Relaxed structures: InCdTiCl6

Films of InCdTiCl6 with (11-20) faces were cut to different thicknesses. Each has the bulk's composition, and bare surfaces. The in-plane lattice was held at the bulk's, and all atoms relaxed.

InCdTiCl6 (P312), spin-polarized, relaxed in PBEsol:
{"group": "P312", "cell": {"a": 6.602, "c": 6.595}, "sites": [["Cd", "1c", "1/3", "2/3", 0], ["Cl", "6l", 0.0273, 0.3085, 0.787], ["In", "1f", "2/3", "1/3", 0.5], ["Ti", "1a", 0, 0, 0]]}

The (11-20) surface of InCdTiCl6 (P312), 6.6 Å film, spin-polarized, relaxed in HSE06:
18
Lattice="6.9704 0 0 0 11.5805 0 0 0 19.01" pbc="T T F"
Cl 4.946 4.194 6.82
Cl 4.503 10.652 6.853
In 2.906 2.254 7.043
Cl 0.216 7.871 7.504
Cl 0.742 11.056 8.225
Cd 5.911 5.826 8.334
Ti 5.763 9.578 8.329
Cl 1.404 4.487 8.424
Cl 4.189 7.775 8.902
Cl 2.781 1.985 10.108
Cl 5.567 10.277 10.586
Cd 1.06 0.036 10.676
Ti 1.208 3.788 10.681
Cl 6.228 5.265 10.785
Cl 6.754 2.08 11.506
In 4.065 8.044 11.967
Cl 2.467 4.862 12.157
Cl 2.025 9.984 12.19

The (11-20) surface of InCdTiCl6 (P312), 6.6 Å film, spin-polarized, relaxed in PBEsol:
18
Lattice="6.5953 0 0 0 11.4348 0 0 0 19.01" pbc="T T F"
Cl 4.753 3.98 6.814
Cl 4.229 10.614 6.839
In 2.646 2.2 7.148
Cl 0.169 7.792 7.362
Cd 5.583 5.735 8.262
Ti 5.435 9.489 8.295
Cl 0.828 10.832 8.292
Cl 1.46 4.547 8.514
Cl 3.913 7.702 8.887
Cl 2.683 1.985 10.123
Cl 5.136 10.264 10.496
Cd 1.013 0.018 10.748
Ti 1.16 3.772 10.715
Cl 5.767 5.115 10.718
Cl 6.427 2.075 11.648
In 3.949 7.918 11.862
Cl 2.366 4.897 12.171
Cl 1.842 9.697 12.196

The (11-20) surface of InCdTiCl6 (P312), 6.6 Å film, spin-polarized, relaxed in r2SCAN:
18
Lattice="6.7546 0 0 0 11.5369 0 0 0 19.01" pbc="T T F"
Cl 3.97 10.463 6.884
In 2.731 2.329 6.99
Cl 4.981 3.971 7.112
Cl 0.13 7.903 7.519
Cl 0.458 11.15 8.07
Ti 5.378 9.553 8.325
Cl 1.575 4.619 8.471
Cd 5.796 5.81 8.491
Cl 3.974 7.654 9.071
Cl 2.78 1.886 9.939
Cd 0.959 0.042 10.519
Cl 5.18 10.388 10.539
Ti 1.376 3.784 10.685
Cl 6.296 5.382 10.94
Cl 6.625 2.134 11.491
Cl 1.773 9.74 11.898
In 4.024 8.097 12.02
Cl 2.784 4.695 12.126

The (11-20) surface of InCdTiCl6 (P312), 9.9 Å film, spin-polarized, relaxed in HSE06:
27
Lattice="6.9704 0 0 0 11.5805 0 0 0 22.3109" pbc="T T F"
Cl 0.264 10.981 6.212
Cl 6.16 4.069 6.297
Cl 5.688 7.924 6.92
In 4.892 1.808 7.218
Cd 6.807 5.824 7.9
Ti 0.202 9.546 7.926
Cl 1.669 7.685 8.306
Cl 1.417 4.093 9.261
Cl 5.467 10.108 9.449
Cl 1.677 10.867 9.375
Cl 5.511 5.704 10.097
Cl 5.631 2.162 10.16
Cd 0 0.098 11.155
Ti 0 3.972 11.155
In 3.485 8.099 11.155
Cl 1.339 2.162 12.151
Cl 1.459 5.704 12.214
Cl 1.503 10.108 12.862
Cl 5.294 10.867 12.936
Cl 5.554 4.093 13.05
Cl 5.302 7.685 14.005
Cd 0.163 5.824 14.41
Ti 6.768 9.546 14.385
In 2.079 1.808 15.093
Cl 1.283 7.924 15.391
Cl 0.81 4.069 16.014
Cl 6.707 10.981 16.099

The (11-20) surface of InCdTiCl6 (P312), 9.9 Å film, spin-polarized, relaxed in PBEsol:
27
Lattice="6.5953 0 0 0 11.4348 0 0 0 22.3109" pbc="T T F"
Cl 0.317 10.827 6.272
Cl 5.718 3.94 6.394
Cl 5.327 7.826 7.009
In 4.626 1.64 7.378
Cd 6.443 5.702 7.933
Ti 0.21 9.407 7.975
Cl 1.658 7.579 8.324
Cl 1.425 4.054 9.272
Cl 5.1 10.079 9.394
Cl 1.66 10.666 9.438
Cl 5.158 5.72 10.133
Cl 5.258 2.205 10.183
Cd 0 0.164 11.155
Ti 0 4.002 11.155
In 3.298 8.064 11.155
Cl 1.338 2.205 12.128
Cl 1.437 5.72 12.178
Cl 1.496 10.079 12.917
Cl 4.936 10.666 12.873
Cl 5.171 4.054 13.039
Cl 4.937 7.579 13.987
Ti 6.385 9.407 14.336
Cd 0.153 5.702 14.378
In 1.97 1.64 14.933
Cl 1.269 7.826 15.302
Cl 0.877 3.94 15.917
Cl 6.279 10.827 16.039

The (11-20) surface of InCdTiCl6 (P312), 9.9 Å film, spin-polarized, relaxed in r2SCAN:
27
Lattice="6.7546 0 0 0 11.5369 0 0 0 22.3109" pbc="T T F"
Cl 0.287 10.96 6.234
Cl 5.887 3.974 6.412
Cl 5.52 7.888 6.922
In 4.581 1.757 7.338
Cd 6.62 5.791 7.916
Ti 0.247 9.517 7.936
Cl 1.704 7.651 8.337
Cl 1.444 4.073 9.274
Cl 1.714 10.852 9.387
Cl 5.292 10.074 9.45
Cl 5.303 5.722 10.108
Cl 5.414 2.169 10.151
Cd 0 0.103 11.155
Ti 0 3.985 11.155
In 3.377 8.111 11.155
Cl 1.341 2.169 12.16
Cl 1.451 5.722 12.203
Cl 1.463 10.074 12.86
Cl 5.041 10.852 12.924
Cl 5.311 4.073 13.037
Cl 5.051 7.651 13.974
Cd 0.135 5.791 14.395
Ti 6.508 9.517 14.375
In 2.174 1.757 14.973
Cl 1.235 7.888 15.389
Cl 0.868 3.974 15.899
Cl 6.468 10.96 16.077

The (11-20) surface of InCdTiCl6 (P312), 13.2 Å film, spin-polarized, relaxed in HSE06:
36
Lattice="6.9704 0 0 0 11.5805 0 0 0 25.6119" pbc="T T F"
Cl 5.534 10.878 6.268
Cl 5.066 4.025 6.576
Cl 0.703 7.754 7.605
Cl 4.439 7.766 7.581
In 3.505 2.132 7.939
Ti 6.069 9.532 7.938
Cd 6.134 5.711 7.96
Cl 0.946 10.811 8.886
Cl 1.194 4.35 9.037
Cl 4.889 10.096 9.916
Cl 5.49 2.188 10.233
In 2.729 7.799 10.211
Cl 5.404 5.613 10.429
Cd 6.806 0.059 11.104
Ti 0.041 3.931 11.194
Cl 1.45 2.089 11.716
Cl 1.476 5.568 12.252
Cl 1.184 9.713 12.32
Cl 5.786 3.923 13.292
Cl 5.494 11.358 13.36
Cl 5.521 7.88 13.896
Ti 6.929 9.721 14.418
Cd 0.164 5.85 14.508
Cl 1.566 11.403 15.183
In 4.241 2.009 15.401
Cl 1.48 7.978 15.379
Cl 2.081 4.306 15.696
Cl 5.776 10.141 16.574
Cl 6.024 5.021 16.726
Ti 0.902 3.742 17.673
In 3.465 7.922 17.672
Cd 0.836 11.501 17.652
Cl 2.531 1.976 18.031
Cl 6.267 1.963 18.007
Cl 1.904 9.815 19.036
Cl 1.437 5.087 19.344

The (11-20) surface of InCdTiCl6 (P312), 13.2 Å film, spin-polarized, relaxed in PBEsol:
36
Lattice="6.5953 0 0 0 11.4348 0 0 0 25.6119" pbc="T T F"
Cl 5.022 10.77 6.374
Cl 4.547 3.859 6.752
Cl 0.52 7.642 7.532
Cl 3.948 7.681 7.634
Cd 5.609 5.617 8.003
Ti 5.57 9.393 7.985
In 2.995 2.082 8.258
Cl 0.851 10.568 8.904
Cl 1.164 4.409 9.08
Cl 4.466 9.953 9.959
In 2.33 7.652 10.186
Cl 5.119 2.219 10.257
Cl 5.055 5.654 10.484
Cd 6.41 0.074 11.107
Ti 0.034 3.916 11.205
Cl 1.456 2.07 11.613
Cl 1.494 5.474 12.281
Cl 1.169 9.598 12.348
Cl 5.427 3.88 13.264
Cl 5.101 11.191 13.33
Cl 5.139 7.787 13.998
Ti 6.561 9.634 14.407
Cd 0.185 5.791 14.505
Cl 1.54 11.371 15.128
In 4.265 1.935 15.426
Cl 1.477 7.936 15.355
Cl 2.129 4.236 15.653
Cl 5.431 10.126 16.532
Cl 5.744 4.851 16.707
In 3.6 7.799 17.354
Ti 1.026 3.676 17.627
Cd 0.986 11.334 17.609
Cl 2.647 1.963 17.978
Cl 6.075 1.925 18.08
Cl 2.048 9.577 18.86
Cl 1.573 5.053 19.238

The (11-20) surface of InCdTiCl6 (P312), 13.2 Å film, spin-polarized, relaxed in r2SCAN:
36
Lattice="6.7546 0 0 0 11.5369 0 0 0 25.6119" pbc="T T F"
Cl 5.286 10.874 6.318
Cl 4.879 3.923 6.681
Cl 0.688 7.722 7.514
Cl 4.223 7.712 7.588
Ti 5.845 9.487 7.941
Cd 5.94 5.68 7.975
In 3.286 2.098 8.074
Cl 0.969 10.713 8.898
Cl 1.301 4.427 9.079
Cl 4.689 10.043 9.932
Cl 5.359 2.214 10.18
In 2.558 7.741 10.163
Cl 5.276 5.66 10.458
Cd 6.612 0.061 11.092
Ti 0.11 3.943 11.216
Cl 1.503 2.079 11.714
Cl 1.532 5.556 12.321
Cl 1.172 9.666 12.34
Cl 5.583 3.897 13.272
Cl 5.223 11.325 13.291
Cl 5.252 7.847 13.898
Ti 6.644 9.712 14.395
Cd 0.143 5.829 14.52
Cl 1.479 11.428 15.153
In 4.197 1.973 15.449
Cl 1.396 7.983 15.432
Cl 2.066 4.274 15.68
Cl 5.454 10.196 16.533
Cl 5.786 4.945 16.714
In 3.468 7.867 17.537
Cd 0.814 11.449 17.637
Ti 0.909 3.718 17.671
Cl 2.532 1.944 18.024
Cl 6.066 1.954 18.098
Cl 1.876 9.692 18.931
Cl 1.469 5.105 19.294
